Relaxed structures: GaSb

One point defect at a time was put into GaSb: Sb-on-Ga antisite; Sb vacancy. The perfect cell has 32 atoms. Its lattice was held, and the atoms relaxed.

A neutral Sb-on-Ga antisite in GaSb (I-4m2), 32-atom cell, relaxed in r2SCAN (VASP):
{"group": "I-4m2", "cell": {"a": 10.941, "c": 12.532}, "sites": [["Ga", "2a", 0, 0, 0], ["Ga", "2b", 0, 0, 0.5], ["Ga", "2c", 0, 0.5, 0.25], ["Ga", "4e", 0, 0, 0.2763], ["Ga", "4f", 0, 0.5, 0.501], ["Ga", "16j", 0.2496, 0.2501, 0.8761], ["Sb", "2d", 0, 0.5, 0.75], ["Sb", "8i", 0, 0.2331, 0.8142], ["Sb", "8i", 0, 0.2499, 0.5603], ["Sb", "8i", 0, 0.251, 0.063], ["Sb", "8i", 0, 0.2545, 0.3133]]}

A neutral Sb-on-Ga antisite in GaSb (I-4m2), 32-atom cell, relaxed in PBE (VASP):
{"group": "I-4m2", "cell": {"a": 11.096, "c": 12.549}, "sites": [["Ga", "2a", 0, 0, 0], ["Ga", "2b", 0, 0, 0.5], ["Ga", "2c", 0, 0.5, 0.25], ["Ga", "4e", 0, 0, 0.2723], ["Ga", "4f", 0, 0.5, 0.0002], ["Ga", "16j", 0.2498, 0.25, 0.6247], ["Sb", "2d", 0, 0.5, 0.75], ["Sb", "8i", 0, 0.2345, 0.8146], ["Sb", "8i", 0, 0.2496, 0.5608], ["Sb", "8i", 0, 0.2515, 0.0632], ["Sb", "8i", 0, 0.254, 0.3131]]}

A neutral Sb vacancy in GaSb (I-4m2), 32-atom cell, relaxed in r2SCAN (VASP):
{"group": "I-4m2", "cell": {"a": 10.941, "c": 12.532}, "sites": [["Ga", "8i", 0, 0.2433, 0.1741], ["Ga", "8i", 0, 0.2464, 0.9537], ["Ga", "8i", 0, 0.2484, 0.6802], ["Ga", "8i", 0, 0.2517, 0.4306], ["Sb", "2b", 0, 0, 0.5], ["Sb", "2c", 0, 0.5, 0.25], ["Sb", "2d", 0, 0.5, 0.75], ["Sb", "4e", 0, 0, 0.2494], ["Sb", "4f", 0, 0.5, 0.5019], ["Sb", "16j", 0.2471, 0.251, 0.8735]]}

A neutral Sb vacancy in GaSb (I-4m2), 32-atom cell, relaxed in PBE (VASP):
{"group": "I-4m2", "cell": {"a": 11.096, "c": 12.549}, "sites": [["Ga", "8i", 0, 0.2418, 0.9507], ["Ga", "8i", 0, 0.2469, 0.1803], ["Ga", "8i", 0, 0.248, 0.683], ["Ga", "8i", 0, 0.2517, 0.4327], ["Sb", "2b", 0, 0, 0.5], ["Sb", "2c", 0, 0.5, 0.25], ["Sb", "2d", 0, 0.5, 0.75], ["Sb", "4e", 0, 0, 0.2469], ["Sb", "4f", 0, 0.5, 0.5027], ["Sb", "16j", 0.2486, 0.2495, 0.8733]]}
